Relaxed structures: Y2Mg3Si2

In Y2Mg3Si2, a fraction x of the Si atoms was replaced by Ge. Every composition used one cell of 14 atoms with 4 of these sites, and the atoms and the lattice relaxed.

Y2Mg3Si2 (P-1), relaxed in r2SCAN:
{"group": "P-1", "cell": {"a": 4.236, "b": 5.668, "c": 7.005, "alpha": 82.63, "beta": 89.99, "gamma": 68.07}, "sites": [["Mg", "1a", 0, 0, 0], ["Mg", "2i", 0.3178, 0.3645, 0.1427], ["Si", "2i", 0.0834, 0.8335, 0.6355], ["Y", "2i", 0.3725, 0.2551, 0.6419]]}

Y2Mg3Si2 (P-1), relaxed in PBEsol:
{"group": "P-1", "cell": {"a": 4.208, "b": 5.614, "c": 6.943, "alpha": 82.69, "beta": 89.98, "gamma": 68.0}, "sites": [["Mg", "1a", 0, 0, 0], ["Mg", "2i", 0.316, 0.3682, 0.1435], ["Si", "2i", 0.0842, 0.8319, 0.6353], ["Y", "2i", 0.373, 0.254, 0.6416]]}

Y4Mg6Si3Ge (P1), relaxed in PBEsol:
14
Lattice="-2.1063 -0.8631 5.1447 4.2147 6.9611 0.2006 -4.2128 6.96 0.1995" pbc="T T T"
Ge 0.001 4.295 1.022
Si 0.002 11.232 1.193
Y -2.097 9.227 1.575
Y 2.099 9.225 1.572
Mg -2.128 5.655 2.075
Mg 2.129 5.661 2.077
Mg -4.207 7.419 3.476
Mg -0.003 7.41 3.475
Y -4.216 3.812 3.96
Y 0.004 3.816 3.977
Si -2.106 1.802 4.329
Si -2.106 8.784 4.55
Mg -6.315 6.095 5.338
Mg -2.11 6.108 5.34

Y2Mg3SiGe (P-1), relaxed in PBEsol:
{"group": "P-1", "cell": {"a": 5.639, "b": 8.158, "c": 8.16, "alpha": 117.68, "beta": 107.58, "gamma": 94.89}, "sites": [["Ge", "2i", 0.1747, 0.2246, 0.8627], ["Mg", "1a", 0, 0, 0], ["Mg", "1g", 0, 0.5, 0.5], ["Mg", "2i", 0.3706, 0.4154, 0.2737], ["Mg", "2i", 0.3708, 0.9112, 0.7702], ["Si", "2i", 0.1729, 0.7244, 0.362], ["Y", "2i", 0.2512, 0.6347, 0.9923], ["Y", "2i", 0.2539, 0.1337, 0.4918]]}

Y4Mg6SiGe3 (P1), relaxed in PBEsol:
14
Lattice="-2.1132 -0.8668 5.1694 4.228 6.9996 0.2029 -4.2262 6.9985 0.2021" pbc="T T T"
Ge 0.001 4.331 1.053
Ge 0.002 11.307 1.236
Y -2.11 9.276 1.584
Y 2.113 9.272 1.566
Mg -2.119 5.698 2.099
Mg 2.12 5.709 2.103
Mg -4.203 7.445 3.481
Mg -0.02 7.441 3.479
Y -4.234 3.837 3.994
Y 0.009 3.841 3.999
Ge -2.113 1.799 4.315
Si -2.112 8.821 4.548
Mg -6.335 6.129 5.366
Mg -2.117 6.144 5.367

Y2Mg3Ge2 (P-1), relaxed in r2SCAN:
{"group": "P-1", "cell": {"a": 4.253, "b": 5.717, "c": 7.084, "alpha": 82.71, "beta": 89.99, "gamma": 68.16}, "sites": [["Ge", "2i", 0.0893, 0.8212, 0.6412], ["Mg", "1a", 0, 0, 0], ["Mg", "2i", 0.3152, 0.3698, 0.1379], ["Y", "2i", 0.3743, 0.2515, 0.6432]]}

Y2Mg3Ge2 (P-1), relaxed in PBEsol:
{"group": "P-1", "cell": {"a": 4.233, "b": 5.664, "c": 7.023, "alpha": 82.76, "beta": 89.98, "gamma": 68.06}, "sites": [["Ge", "2i", 0.0898, 0.8203, 0.6403], ["Mg", "1a", 0, 0, 0], ["Mg", "2i", 0.3134, 0.3735, 0.1389], ["Y", "2i", 0.3747, 0.2505, 0.6429]]}
